Monoclinic Co4PdPtNi8 from first principles

This crystal was built from Co2PdNi4 (R-3m; itself made from Ni by substitution) by replacing 50% of the Pd by Pt in an ordered pattern.

Structure relaxed by PBE in the program VASP. Also run on that structure: r2SCAN (VASP). Relaxed separately: the machine-learned potential MACE-MPA-0.

Computing times, on virtual CPUs of a shared server
Method | k-points | One run
PBE (VASP) | 12×7×2 | 4.3 min on 16 CPUs
r2SCAN (VASP) | 12×7×2 | 16 min on 16 CPUs
MACE-MPA-0 | n/a | 1.9 s on 1 CPU
One run is the wall time to compute the 14-atom cell from scratch, at fixed geometry with those k-points, plus any analysis of its bands, orbitals and charges, which differs between methods.

The density of states is a broadened average over interpolated bands, and can be 20% or more from the value at the Fermi level itself. The spins were started parallel, and another order may lie lower. The k-mesh alone can make changes of about 3% in the density of states, so its trend here is hardly resolved.

Property | PBE | MACE-MPA-0 | r2SCAN
Formation energy (eV/atom) | 0.050 | 0.055 | n/a
Spin moment per atom (μB) | 0.90 | n/a | 0.99
Volume per atom (Å³) | 11.75 | 11.78 | n/a
Bulk modulus (GPa) | n/a | 205 | n/a
Density of states within 0.4 eV of E_F (states/eV per atom) | 1.35 | n/a | 1.12

It has no band gap in PBE, and the states at the Fermi level are mainly Ni d and Co d.

At 0 K, MACE-MPA-0 finds no imaginary vibration at the zone centre. In PBE it is unstable against its elements.

The crystal is monoclinic (P2/m). Its primitive cell in extended XYZ format, in Å:
14
Lattice="-2.5665 0 0 0 4.4423 -0.0005 0 -1.4793 -14.4234" pbc="T T T"
Co 0 2.967 -4.988
Co -1.283 0.735 -4.971
Co 0 -0.004 -9.436
Co -1.283 2.228 -9.453
Ni -1.283 3.701 -0.997
Ni 0 1.481 -1
Ni 0 -0.001 -3.012
Ni -1.283 2.222 -3.016
Ni 0 2.964 -11.412
Ni -1.283 0.741 -11.408
Ni -1.283 -0.738 -13.427
Ni 0 1.482 -13.424
Pt -1.283 -0.74 -7.212
Pd 0 1.481 -7.212